Relaxed structures: Ga3NPSb

In Ga3NPSb, one Sb atom in 5 was replaced by Se or Te. All runs used one cell of 30 atoms, in which the atoms and the lattice relaxed.

Ga3NPSb (C2), relaxed in r2SCAN:
{"group": "C2", "cell": {"a": 5.33, "b": 16.319, "c": 3.677, "beta": 133.6}, "sites": [["Ga", "2a", 0, 0.0369, 0], ["Ga", "2a", 0, 0.319, 0], ["Ga", "2a", 0, 0.6495, 0], ["N", "2b", 0, 0.5905, 0.5], ["P", "2b", 0, 0.2324, 0.5], ["Sb", "2b", 0, 0.9218, 0.5]]}

Ga3NPSb (started in C2), relaxed in PBEsol (doubtful: it relaxed to a cell whose proportions differ from the given one's by over 8%):
{"group": "Imm2", "cell": {"a": 3.611, "b": 3.879, "c": 16.395}, "sites": [["Ga", "2a", 0, 0, 0.3505], ["Ga", "2a", 0, 0, 0.6811], ["Ga", "2a", 0, 0, 0.9603], ["N", "2b", 0, 0.5, 0.9102], ["P", "2b", 0, 0.5, 0.2687], ["Sb", "2b", 0, 0.5, 0.5793]]}

Ga3NPSb (C2), relaxed in r2SCAN+SOC:
{"group": "C2", "cell": {"a": 5.33, "b": 16.315, "c": 3.676, "beta": 133.58}, "sites": [["Ga", "2a", 0, 0.037, 0], ["Ga", "2a", 0, 0.319, 0], ["Ga", "2a", 0, 0.6494, 0], ["N", "2b", 0, 0.5904, 0.5], ["P", "2b", 0, 0.2324, 0.5], ["Sb", "2b", 0, 0.9218, 0.5]]}

Ga3NPSb (started in C2), relaxed in HISS:
{"group": "Imm2", "cell": {"a": 3.78, "b": 3.785, "c": 15.85}, "sites": [["Ga", "2a", 0, 0, 0.3517], ["Ga", "2a", 0, 0, 0.6805], ["Ga", "2a", 0, 0, 0.968], ["N", "2b", 0, 0.5, 0.909], ["P", "2b", 0, 0.5, 0.2658], ["Sb", "2b", 0, 0.5, 0.5749]]}

Ga3NPSb (started in C2), relaxed in HSE06:
{"group": "Imm2", "cell": {"a": 3.807, "b": 3.816, "c": 15.954}, "sites": [["Ga", "2b", 0, 0.5, 0.3521], ["Ga", "2b", 0, 0.5, 0.6806], ["Ga", "2b", 0, 0.5, 0.9675], ["N", "2a", 0, 0, 0.9088], ["P", "2a", 0, 0, 0.2661], ["Sb", "2a", 0, 0, 0.5749]]}

Se substituting for Sb in Ga3NPSb (C2), 1 in 5, relaxed in r2SCAN:
30
Lattice="7.5433 -3.7899 0 -3.7724 -7.5814 0 -5.6579 -1.8958 -8.0122" pbc="T T T"
Ga -5.613 -9.479 -7.486
Ga -1.859 -9.486 -7.482
Ga -5.686 -5.677 -7.482
Ga -1.932 -5.684 -7.486
Ga 1.885 -5.686 -7.496
N -1.847 -11.359 -6.575
N -1.865 -7.62 -6.572
N -5.68 -7.543 -6.572
N -5.698 -3.804 -6.575
N -1.886 -3.791 -6.563
Ga -3.779 -3.798 -5.656
Ga 0.006 -3.783 -5.656
Ga 0.012 -11.372 -5.623
Ga -3.772 -7.581 -5.638
Ga -0.014 -7.58 -5.623
P -3.783 -9.488 -4.254
P -3.762 -5.675 -4.254
P 0.003 -5.661 -4.256
P 3.768 -5.71 -4.256
P -0.001 -9.476 -4.249
Ga 1.888 -9.532 -2.896
Ga -1.889 -9.421 -2.896
Ga 1.885 -5.686 -2.885
Ga -1.879 -5.636 -2.875
Ga -1.894 -1.945 -2.875
Sb 1.947 -7.612 -1.217
Sb -1.858 -7.524 -1.19
Se -1.886 -3.791 -1.218
Sb 1.824 -3.76 -1.217
Sb 5.628 -3.847 -1.19

Se substituting for Sb in Ga3NPSb (C2), 1 in 5, relaxed in PBEsol (doubtful: it relaxed to a cell whose proportions differ from the given one's by over 8%):
30
Lattice="7.5212 -3.7794 0 -3.7623 -7.5621 0 -5.6417 -1.8914 -7.9923" pbc="T T T"
Ga -5.596 -9.454 -7.454
Ga -1.854 -9.461 -7.459
Ga -5.671 -5.663 -7.459
Ga -1.928 -5.67 -7.454
Ga 1.879 -5.671 -7.466
N -1.842 -11.333 -6.558
N -1.862 -7.598 -6.555
N -5.663 -7.527 -6.555
N -5.683 -3.791 -6.558
N -1.881 -3.781 -6.547
Ga -3.771 -3.789 -5.651
Ga 0.009 -3.773 -5.651
Ga 0.012 -11.346 -5.614
Ga -3.762 -7.562 -5.632
Ga -0.015 -7.557 -5.614
P -3.774 -9.463 -4.248
P -0.002 -9.452 -4.244
P -3.751 -5.661 -4.248
P 3.758 -5.697 -4.248
P 0.001 -5.644 -4.248
Ga 1.882 -9.511 -2.894
Ga -1.885 -9.392 -2.894
Ga 1.879 -5.671 -2.882
Ga -1.876 -5.617 -2.865
Ga -1.887 -1.945 -2.865
Sb 1.937 -7.593 -1.214
Sb -1.852 -7.505 -1.184
Se -1.881 -3.781 -1.207
Sb 5.611 -3.837 -1.184
Sb 1.822 -3.748 -1.214

Se substituting for Sb in Ga3NPSb (C2), 1 in 5, relaxed in r2SCAN+SOC:
30
Lattice="7.5403 -3.7908 0 -3.7705 -7.5823 0 -5.6554 -1.8958 -8.0114" pbc="T T T"
Ga -5.611 -9.479 -7.485
Ga -1.858 -9.486 -7.48
Ga -5.683 -5.678 -7.48
Ga -1.93 -5.685 -7.485
Ga 1.885 -5.687 -7.492
N -1.846 -11.359 -6.575
N -1.864 -7.621 -6.571
N -5.677 -7.544 -6.571
N -5.695 -3.806 -6.575
N -1.885 -3.791 -6.565
Ga -3.777 -3.799 -5.656
Ga 0.006 -3.783 -5.656
Ga 0.013 -11.373 -5.622
Ga -3.771 -7.582 -5.637
Ga -0.013 -7.583 -5.622
P -3.78 -9.489 -4.254
P -3.761 -5.676 -4.254
P 0.003 -5.662 -4.258
P 3.767 -5.711 -4.258
P 0 -9.478 -4.246
Ga 1.887 -9.533 -2.892
Ga -1.888 -9.422 -2.892
Ga 1.885 -5.687 -2.888
Ga -1.878 -5.636 -2.875
Ga -1.892 -1.946 -2.875
Sb 1.946 -7.61 -1.217
Sb -1.859 -7.522 -1.19
Sb 5.629 -3.851 -1.19
Se -1.885 -3.791 -1.219
Sb 1.824 -3.763 -1.217

Se substituting for Sb in Ga3NPSb (C2), 1 in 5, relaxed in HSE06:
30
Lattice="7.5394 -3.7924 0 -3.7701 -7.5856 0 -5.6547 -1.8966 -8.0226" pbc="T T T"
Ga -5.611 -9.484 -7.491
Ga -1.858 -9.49 -7.486
Ga -5.682 -5.681 -7.486
Ga -1.93 -5.688 -7.491
Ga 1.885 -5.689 -7.5
N -1.847 -11.364 -6.587
N -1.865 -7.624 -6.583
N -5.675 -7.547 -6.583
N -5.693 -3.807 -6.587
N -1.885 -3.793 -6.575
Ga -3.77 -7.586 -5.651
Ga -3.776 -3.8 -5.67
Ga 0.006 -3.785 -5.67
Ga 0.012 -11.379 -5.637
Ga -0.013 -7.585 -5.637
P -3.78 -9.493 -4.262
P 0 -9.482 -4.256
P -3.76 -5.678 -4.262
P 0.004 -5.664 -4.264
P 3.765 -5.714 -4.264
Ga 1.886 -9.538 -2.894
Ga -1.887 -9.426 -2.894
Ga 1.885 -5.689 -2.884
Ga -1.878 -5.638 -2.876
Ga -1.892 -1.947 -2.876
Sb 1.947 -7.616 -1.214
Sb -1.857 -7.527 -1.189
Sb 5.627 -3.851 -1.189
Se -1.885 -3.793 -1.221
Sb 1.823 -3.762 -1.214

Te substituting for Sb in Ga3NPSb (C2), 1 in 5, relaxed in r2SCAN:
30
Lattice="7.5931 -3.8208 0 -3.7966 -7.6421 0 -5.6949 -1.9106 -8.0245" pbc="T T T"
Ga -5.676 -9.548 -7.497
Ga -1.917 -5.736 -7.497
Ga 1.898 -5.731 -7.497
Ga -1.94 -9.554 -7.436
Ga -5.653 -5.73 -7.436
N -1.885 -11.448 -6.568
N -1.883 -7.663 -6.564
N -5.71 -7.621 -6.564
N -5.708 -3.836 -6.568
N -1.898 -3.821 -6.57
Ga -3.783 -3.821 -5.658
Ga -0.014 -3.821 -5.658
Ga -0.004 -11.455 -5.638
Ga -3.797 -7.642 -5.645
Ga 0.004 -7.65 -5.638
P -3.787 -9.558 -4.278
P 0 -9.553 -4.256
P -3.806 -5.726 -4.278
P 0.019 -5.725 -4.282
P 3.777 -5.737 -4.282
Ga -1.892 -5.795 -2.956
Ga -1.904 -1.847 -2.956
Ga 1.897 -9.571 -2.891
Ga -1.897 -9.534 -2.891
Ga 1.898 -5.731 -2.885
Sb 1.924 -7.651 -1.205
Sb -1.888 -7.625 -1.194
Te -1.898 -3.821 -1.24
Sb 1.872 -3.811 -1.205
Sb 5.684 -3.837 -1.194

Te substituting for Sb in Ga3NPSb (C2), 1 in 5, relaxed in PBEsol (doubtful: it relaxed to a cell whose proportions differ from the given one's by over 8%):
30
Lattice="7.487 -3.8241 0 -3.7449 -7.6511 0 -5.616 -1.9135 -8.0634" pbc="T T T"
Ga -5.606 -9.562 -7.492
Ga -1.884 -5.74 -7.492
Ga 1.871 -5.738 -7.491
Ga -1.918 -9.562 -7.449
Ga -5.572 -5.74 -7.449
N -1.861 -11.468 -6.606
N -1.858 -7.659 -6.6
N -5.632 -7.643 -6.6
N -5.629 -3.834 -6.606
N -1.872 -3.826 -6.603
Ga -0.006 -11.471 -5.666
Ga -3.745 -7.651 -5.676
Ga 0.003 -7.656 -5.666
Ga -3.738 -3.825 -5.686
Ga -0.007 -3.826 -5.686
P -3.73 -9.569 -4.313
P -0.001 -9.563 -4.292
P -3.759 -5.733 -4.313
P 0.021 -5.731 -4.312
P 3.721 -5.745 -4.312
Ga -1.87 -5.796 -2.974
Ga -1.875 -1.855 -2.974
Ga 1.869 -9.584 -2.908
Ga -1.871 -9.543 -2.908
Ga 1.871 -5.738 -2.895
Te -1.872 -3.826 -1.263
Sb 1.881 -7.664 -1.221
Sb -1.868 -7.632 -1.217
Sb 1.861 -3.812 -1.221
Sb 5.61 -3.843 -1.217

Te substituting for Sb in Ga3NPSb (C2), 1 in 5, relaxed in r2SCAN+SOC:
30
Lattice="7.5907 -3.821 0 -3.7949 -7.6413 0 -5.6928 -1.9102 -8.0253" pbc="T T T"
Ga -5.673 -9.547 -7.497
Ga -1.917 -5.735 -7.497
Ga 1.898 -5.731 -7.497
Ga -1.939 -9.554 -7.436
Ga -5.651 -5.729 -7.436
N -1.884 -11.447 -6.569
N -1.882 -7.662 -6.565
N -5.708 -7.62 -6.565
N -5.706 -3.835 -6.569
N -1.897 -3.821 -6.571
Ga -3.781 -3.821 -5.658
Ga -0.014 -3.821 -5.658
Ga -0.004 -11.455 -5.639
Ga -3.795 -7.641 -5.646
Ga 0.004 -7.649 -5.639
P -3.785 -9.557 -4.278
P 0 -9.552 -4.257
P -3.805 -5.726 -4.278
P 0.02 -5.725 -4.282
P 3.776 -5.737 -4.282
Ga -1.892 -5.794 -2.956
Ga -1.903 -1.847 -2.956
Ga 1.897 -9.571 -2.891
Ga -1.896 -9.533 -2.891
Ga 1.898 -5.731 -2.885
Sb 1.924 -7.651 -1.206
Sb -1.887 -7.625 -1.194
Te -1.897 -3.821 -1.24
Sb 1.872 -3.811 -1.206
Sb 5.682 -3.837 -1.194

Te substituting for Sb in Ga3NPSb (C2), 1 in 5, relaxed in HISS:
30
Lattice="7.5333 -3.794 0 -3.7665 -7.588 0 -5.6499 -1.897 -7.9829" pbc="T T T"
Ga -5.631 -9.48 -7.457
Ga -1.902 -5.696 -7.457
Ga 1.883 -5.691 -7.458
Ga -1.924 -9.487 -7.396
Ga -5.609 -5.689 -7.396
N -1.871 -11.365 -6.54
N -5.664 -7.564 -6.536
N -1.869 -7.612 -6.536
N -5.662 -3.811 -6.54
N -1.883 -3.794 -6.54
Ga -0.004 -11.373 -5.613
Ga -3.767 -7.588 -5.619
Ga 0.004 -7.597 -5.613
Ga -3.752 -3.794 -5.632
Ga -0.014 -3.794 -5.632
P -3.757 -9.49 -4.255
P -3.776 -5.686 -4.255
P 0.019 -5.685 -4.26
P 3.747 -5.697 -4.26
P 0 -9.485 -4.234
Ga -1.882 -9.466 -2.869
Ga 1.882 -9.504 -2.869
Ga -1.877 -5.75 -2.936
Ga 1.883 -5.691 -2.864
Ga -1.889 -1.838 -2.936
Sb -1.873 -7.569 -1.186
Sb 1.911 -7.598 -1.196
Te -1.883 -3.794 -1.231
Sb 1.856 -3.784 -1.196
Sb 5.639 -3.813 -1.186

Te substituting for Sb in Ga3NPSb (C2), 1 in 5, relaxed in HSE06:
30
Lattice="7.5876 -3.8216 0 -3.7937 -7.6433 0 -5.6906 -1.9109 -8.0363" pbc="T T T"
Ga -5.671 -9.549 -7.502
Ga -1.917 -5.738 -7.502
Ga 1.897 -5.732 -7.504
Ga -1.938 -9.556 -7.442
Ga -5.65 -5.731 -7.442
N -1.884 -11.449 -6.582
N -1.882 -7.666 -6.577
N -5.705 -7.621 -6.577
N -5.703 -3.837 -6.582
N -1.897 -3.822 -6.583
Ga -0.004 -11.458 -5.653
Ga 0.004 -7.651 -5.653
Ga -3.794 -7.643 -5.659
Ga -3.78 -3.822 -5.674
Ga -0.014 -3.822 -5.674
P -3.783 -9.56 -4.286
P 0 -9.554 -4.265
P -3.805 -5.727 -4.286
P 0.02 -5.726 -4.29
P 3.773 -5.739 -4.29
Ga -1.891 -5.794 -2.958
Ga -1.903 -1.849 -2.958
Ga 1.895 -9.574 -2.89
Ga -1.895 -9.534 -2.89
Ga 1.897 -5.732 -2.883
Sb 1.925 -7.654 -1.203
Sb -1.885 -7.624 -1.193
Te -1.897 -3.822 -1.241
Sb 1.869 -3.811 -1.203
Sb 5.679 -3.841 -1.193
